Relaxed structures: V2Pd5

Films of V2Pd5 were cut with (001), (100) or (110) faces. Each has the bulk's composition, and bare surfaces. Indices refer to the conventional cell of the ordered crystal (C2/c). On the hexagonal axes of the simpler crystal in which V and Pd aren't told apart, (001) is of the type {11-23}, (100) is of the type {11-24} and (110) is of the type {31-42}. The in-plane lattice was held at the bulk's, and all atoms relaxed.

V2Pd5 (C2/c), spin-polarized, relaxed in r2SCAN:
{"group": "C2/c", "cell": {"a": 12.257, "b": 4.73, "c": 7.073, "beta": 94.34}, "sites": [["Pd", "4e", 0, 0.3112, 0.75], ["Pd", "8f", 0.1334, 0.3256, 0.4585], ["Pd", "8f", 0.2142, 0.165, 0.8217], ["V", "8f", 0.076, 0.1715, 0.1055]]}

The (001) surface of V2Pd5 (C2/c), 10.5 Å film, spin-polarized, relaxed in r2SCAN:
21
Lattice="6.5691 -0.0061 0 -1.6988 4.4144 0 0 0 22.8551" pbc="T T F"
Pd 4.39 0.697 6.61
V 0.295 1.061 7.046
Pd 2.362 2.55 7.366
Pd 5.003 3.017 7.803
Pd 2.321 0.015 8.365
V 4.93 0.207 8.99
Pd 0.481 1.865 9.395
Pd 3.378 2.179 9.947
V -1.099 3.767 10.387
Pd 1.554 3.971 10.913
Pd 5.411 1.133 11.428
Pd 1.5 1.416 11.942
V 3.605 3.043 12.468
Pd -0.351 3.278 12.908
Pd 3.708 0.573 13.461
V -0.181 0.774 13.865
Pd 1.884 2.381 14.49
Pd 4.451 2.804 15.052
Pd 0.154 4.234 15.489
V 4.385 0.101 15.809
Pd -0.108 1.501 16.246

The (001) surface of V2Pd5 (C2/c), 10.5 Å film, spin-polarized, relaxed in PBEsol:
21
Lattice="6.4958 0 0 -1.6758 4.3547 0 0 0 22.8551" pbc="T T F"
Pd 4.342 0.682 6.632
V 0.231 1.014 7.2
Pd 2.325 2.511 7.419
Pd 4.957 2.962 7.814
Pd 2.286 0.021 8.395
V 4.863 0.197 9.01
Pd 0.48 1.857 9.438
Pd 3.375 2.168 9.978
V -1.065 3.752 10.376
Pd 1.54 3.927 10.909
Pd 5.358 1.108 11.428
Pd 1.48 1.405 11.946
V 3.53 3.021 12.479
Pd -0.378 3.224 12.877
Pd 3.654 0.579 13.417
V -0.161 0.764 13.845
Pd 1.869 2.36 14.46
Pd 4.412 2.752 15.041
Pd 0.171 4.182 15.436
V 4.404 0.12 15.655
Pd -0.099 1.472 16.223

The (100) surface of V2Pd5 (C2/c), 12.1 Å film, spin-polarized, relaxed in r2SCAN:
28
Lattice="4.73 0 0 0 7.0733 0 0 0 24.1923" pbc="T T F"
Pd 3.096 1.024 6.509
Pd 1.634 4.561 6.509
Pd 3.927 3.514 7.446
Pd 0.803 7.05 7.446
V 1.547 2.432 8.06
V 3.183 5.969 8.06
Pd 3.821 1.322 9.056
Pd 0.909 4.859 9.056
V 1.556 0.214 9.972
V 3.174 3.75 9.972
Pd 0.834 2.652 10.664
Pd 3.896 6.189 10.664
Pd 3.144 1.606 11.666
Pd 1.586 5.142 11.666
Pd 0.779 0.53 12.526
Pd 3.951 4.067 12.526
Pd 1.531 3.02 13.528
Pd 3.199 6.557 13.528
V 3.921 1.922 14.221
V 0.809 5.459 14.221
Pd 1.456 0.814 15.136
Pd 3.274 4.351 15.136
V 0.818 3.24 16.133
V 3.912 6.777 16.133
Pd 3.168 2.159 16.746
Pd 1.562 5.696 16.746
Pd 0.731 1.112 17.684
Pd 3.999 4.649 17.684

The (100) surface of V2Pd5 (C2/c), 12.1 Å film, spin-polarized, relaxed in PBEsol:
28
Lattice="4.666 0 0 0 6.9873 0 0 0 24.1923" pbc="T T F"
Pd 3.06 1.013 6.56
Pd 1.606 4.506 6.56
Pd 3.869 3.479 7.519
Pd 0.797 6.973 7.519
V 1.551 2.411 8.097
V 3.115 5.905 8.097
Pd 3.754 1.299 9.087
Pd 0.912 4.792 9.087
V 1.528 0.197 10.024
V 3.138 3.691 10.024
Pd 0.818 2.618 10.66
Pd 3.848 6.112 10.66
Pd 3.109 1.601 11.648
Pd 1.557 5.094 11.648
Pd 0.776 0.509 12.544
Pd 3.89 4.003 12.544
Pd 1.515 2.986 13.533
Pd 3.151 6.479 13.533
V 3.861 1.913 14.168
V 0.805 5.407 14.168
Pd 1.421 0.811 15.105
Pd 3.245 4.305 15.105
V 0.782 3.192 16.095
V 3.884 6.686 16.095
Pd 3.13 2.124 16.674
Pd 1.536 5.618 16.674
Pd 0.727 1.097 17.632
Pd 3.939 4.591 17.632

The (110) surface of V2Pd5 (C2/c), 8.7 Å film, spin-polarized, relaxed in r2SCAN:
28
Lattice="7.0733 0.0016 0 -0.4654 6.5526 0 0 0 21.3202" pbc="T T F"
Pd 6.536 2.478 6.671
Pd 2.033 3.809 6.846
Pd 1.768 1.144 7.098
V 4.044 2.349 7.399
Pd 3.524 6.252 7.647
V 6.453 0.458 8.125
Pd 5.568 4.457 8.174
Pd 0.974 5.522 8.624
V 0.745 2.869 8.894
Pd 3.145 3.801 9.355
V 2.827 1.113 9.554
Pd 5.324 2.228 9.799
Pd 4.553 6.072 10.161
Pd 0.413 0.724 10.51
Pd 6.661 4.375 10.81
Pd 2.056 5.579 11.159
Pd 1.75 2.87 11.521
V 4.247 3.985 11.766
Pd 3.93 1.298 11.965
V 6.329 2.23 12.426
Pd 5.635 6.129 12.696
Pd 1.507 0.642 13.147
V 0.621 4.641 13.195
Pd 3.085 5.399 13.673
V 3.03 2.75 13.921
Pd 5.306 3.955 14.222
Pd 5.041 1.289 14.475
Pd 0.539 2.62 14.649

The (110) surface of V2Pd5 (C2/c), 8.7 Å film, spin-polarized, relaxed in PBEsol:
28
Lattice="6.9873 0 0 -0.4612 6.4794 0 0 0 21.3202" pbc="T T F"
Pd 6.415 2.333 6.718
Pd 2.024 3.74 6.869
Pd 1.734 1.113 7.171
V 3.981 2.262 7.511
Pd 3.475 6.129 7.648
V 6.322 0.384 8.192
Pd 5.53 4.364 8.202
Pd 0.951 5.44 8.646
V 0.725 2.862 8.879
Pd 3.102 3.74 9.36
V 2.841 1.075 9.536
Pd 5.271 2.187 9.807
Pd 4.48 6.018 10.158
Pd 0.432 0.737 10.493
Pd 6.556 4.303 10.827
Pd 2.046 5.502 11.163
Pd 1.716 2.853 11.513
V 4.147 3.965 11.784
Pd 3.885 1.3 11.96
V 6.262 2.178 12.441
Pd 5.575 6.079 12.675
Pd 1.458 0.676 13.118
V 0.666 4.656 13.128
Pd 3.051 5.391 13.672
V 3.006 2.779 13.809
Pd 5.253 3.927 14.149
Pd 4.963 1.3 14.451
Pd 0.572 2.707 14.602
